Relaxed structures: WMoTe4

In WMoTe4, one W atom in 4 was replaced by Sb, Ta or Bi. All runs used one cell of 24 atoms, in which the atoms and the lattice relaxed.

Sb substituting for W in WMoTe4 (P21/m), 1 in 4, relaxed in rVV10:
24
Lattice="0.0645 -7.247 0.0311 6.503 -3.6805 -0.0556 -1.0993 -3.6742 14.2921" pbc="T T T"
Mo 1.261 -6.349 0.126
Mo 1.226 -2.734 0.143
Te 3.834 -6.375 1.441
Te 3.812 -2.762 1.436
Te 0.63 -8.145 2.098
Te 0.63 -4.55 2.11
Te 3.075 -8.412 4.908
Te 3.492 -4.747 5.148
Te -0.378 -2.621 5.301
Te -0.046 -6.366 5.657
W 3.946 -6.925 7.011
W 3.995 -9.796 7.09
W 1.433 -8.342 7.119
Sb 1.424 -4.048 7.264
Te 5.349 -11.972 8.47
Te 5.377 -8.265 8.867
Te 2.149 -6.489 9.006
Te 2.396 -9.657 9.506
Te 4.958 -13.676 12.201
Te 4.964 -10.08 12.211
Te 1.752 -11.854 12.862
Te 1.711 -8.213 12.861
Mo 4.295 -8.243 14.143
Mo 4.33 -11.883 14.185

Ta substituting for W in WMoTe4 (P21/m), 1 in 4, relaxed in rVV10:
24
Lattice="0 -7.1436 0 6.4468 -3.5718 0.0557 -0.84 -3.5718 13.9733" pbc="T T T"
Mo 1.16 -6.249 0.125
Mo 1.16 -2.68 0.125
Te 3.7 -6.251 1.474
Te 3.7 -2.679 1.474
Te 0.48 -4.465 2.098
Te 0.482 -0.893 2.095
Te 3.342 -8.037 4.905
Te 3.372 -4.465 4.893
Te 0.046 -6.263 5.517
Te 0.046 -2.666 5.517
W 3.938 -9.811 6.921
W 3.938 -6.263 6.921
W 1.661 -8.037 7.097
Ta 1.639 -4.465 7.109
Te 5.534 -11.608 8.471
Te 5.496 -8.037 8.517
Te 2.255 -9.8 9.14
Te 2.255 -6.273 9.14
Te 5.148 -13.394 11.938
Te 5.148 -9.822 11.938
Te 1.926 -11.608 12.557
Te 1.924 -8.037 12.562
Mo 4.468 -11.608 13.909
Mo 4.466 -8.037 13.909

Bi substituting for W in WMoTe4 (P21/m), 1 in 4, relaxed in rVV10:
24
Lattice="0 -7.2882 0 6.4673 -3.6441 -0.0491 -1.0811 -3.6441 14.2339" pbc="T T T"
Mo 1.18 -6.374 0.122
Mo 1.18 -2.737 0.122
Te 3.758 -6.376 1.424
Te 3.758 -2.734 1.424
Te 0.531 -8.199 2.065
Te 0.562 -4.555 2.09
Te 3.027 -8.199 4.881
Te 3.633 -4.555 4.95
Te -0.219 -6.429 5.483
Te -0.219 -2.681 5.483
W 3.883 -9.672 7.025
W 3.883 -6.726 7.025
W 1.421 -8.199 7.087
Bi 1.606 -4.555 7.162
Te 5.243 -11.843 8.435
Te 5.33 -8.199 8.802
Te 2.222 -9.735 9.295
Te 2.222 -6.663 9.295
Te 4.892 -13.655 12.135
Te 4.892 -10.032 12.135
Te 1.677 -11.843 12.786
Te 1.667 -8.199 12.804
Mo 4.256 -11.843 14.104
Mo 4.25 -8.199 14.083
